Relaxed structures: Si3N4

One point defect at a time was put into Si3N4: N vacancy; Si-on-N antisite; Si vacancy. The perfect cell has 28 atoms. Its lattice was held, and the atoms relaxed.

A neutral Si-on-N antisite in Si3N4 (I-43d), 28-atom cell, spin-polarized, relaxed in PBEsol (VASP):
{"group": "R3", "cell": {"a": 9.131, "c": 11.183}, "sites": [["N", "3a", 0, 0, 0.0311], ["N", "3a", 0, 0, 0.5204], ["N", "3a", 0, 0, 0.782], ["N", "9b", 0.0015, 0.4671, 0.4877], ["N", "9b", 0.1401, 0.8019, 0.0787], ["N", "9b", 0.1444, 0.7915, 0.575], ["N", "9b", 0.1521, 0.3661, 0.3228], ["Si", "3a", 0, 0, 0.2615], ["Si", "9b", 0.1355, 0.4191, 0.9596], ["Si", "9b", 0.1667, 0.7081, 0.2062], ["Si", "9b", 0.1714, 0.7181, 0.7138], ["Si", "9b", 0.1811, 0.4613, 0.458]]}
